Relaxed structures: TaS2

Biaxial strain was applied to TaS2 in the (0001) plane. Positive strain is tensile. The atoms and the rest of the lattice relaxed, so that the only stress is the imposed one.

TaS2 (R-3m), -0.5% biaxial strain in the (0001) plane, relaxed in PBE+D3(BJ) (VASP):
{"group": "R-3m", "cell": {"a": 3.311, "c": 35.273}, "sites": [["S", "6c", 0, 0, 0.2071], ["S", "6c", 0, 0, 0.3715], ["Ta", "6c", 0, 0, 0.0821]]}

TaS2 (R-3m), -1% biaxial strain in the (0001) plane, relaxed in PBE+D3(BJ) (VASP):
{"group": "R-3m", "cell": {"a": 3.295, "c": 35.337}, "sites": [["S", "6c", 0, 0, 0.207], ["S", "6c", 0, 0, 0.3713], ["Ta", "6c", 0, 0, 0.0821]]}

TaS2 (R-3m), -1.5% biaxial strain in the (0001) plane, relaxed in PBE+D3(BJ) (VASP):
{"group": "R-3m", "cell": {"a": 3.278, "c": 35.402}, "sites": [["S", "6c", 0, 0, 0.2069], ["S", "6c", 0, 0, 0.3712], ["Ta", "6c", 0, 0, 0.0821]]}

TaS2 (R-3m), -1.5% biaxial strain in the (0001) plane, other dimensions held, relaxed in PBE+D3(BJ) (VASP):
{"group": "R-3m", "cell": {"a": 3.278, "c": 35.205}, "sites": [["S", "6c", 0, 0, 0.2067], ["S", "6c", 0, 0, 0.371], ["Ta", "6c", 0, 0, 0.0821]]}
